Relaxed structures: PbGeO2

Hydrostatic pressure was applied to PbGeO2. The atoms and the lattice relaxed at each pressure.

PbGeO2 (Cm), at 0.5 GPa, relaxed in rev-vdW-DF2 (VASP):
{"group": "Cm", "cell": {"a": 4.957, "b": 4.843, "c": 11.46, "beta": 92.26}, "sites": [["Ge", "2a", 0.0257, 0, 0.9986], ["Ge", "2a", 0.0962, 0.5, 0.731], ["O", "2a", 0.0001, 0.5, 0.5618], ["O", "2a", 0.4039, 0, 0.0346], ["O", "2a", 0.4597, 0.5, 0.1675], ["O", "2a", 0.4686, 0.5, 0.6943], ["Pb", "2a", 0.0081, 0.5, 0.2244], ["Pb", "2a", 0.0378, 0, 0.5048]]}

PbGeO2 (Cm), at 1 GPa, relaxed in rev-vdW-DF2 (VASP):
{"group": "Cm", "cell": {"a": 4.938, "b": 4.825, "c": 11.369, "beta": 92.35}, "sites": [["Ge", "2a", 0.0231, 0, 0.9968], ["Ge", "2a", 0.0977, 0.5, 0.7328], ["O", "2a", 0.0022, 0.5, 0.5621], ["O", "2a", 0.4032, 0, 0.0332], ["O", "2a", 0.4585, 0.5, 0.1672], ["O", "2a", 0.472, 0.5, 0.6956], ["Pb", "2a", 0.0055, 0.5, 0.2249], ["Pb", "2a", 0.0377, 0, 0.5043]]}

PbGeO2 (Cm), at 2 GPa, relaxed in rev-vdW-DF2 (VASP):
{"group": "Cm", "cell": {"a": 4.903, "b": 4.797, "c": 11.205, "beta": 92.59}, "sites": [["Ge", "2a", 0.0208, 0, 0.9947], ["Ge", "2a", 0.0981, 0.5, 0.7349], ["O", "2a", 0.0031, 0.5, 0.5615], ["O", "2a", 0.4045, 0, 0.0318], ["O", "2a", 0.4597, 0.5, 0.1678], ["O", "2a", 0.4757, 0.5, 0.697], ["Pb", "2a", 0.004, 0.5, 0.2268], ["Pb", "2a", 0.0341, 0, 0.5024]]}
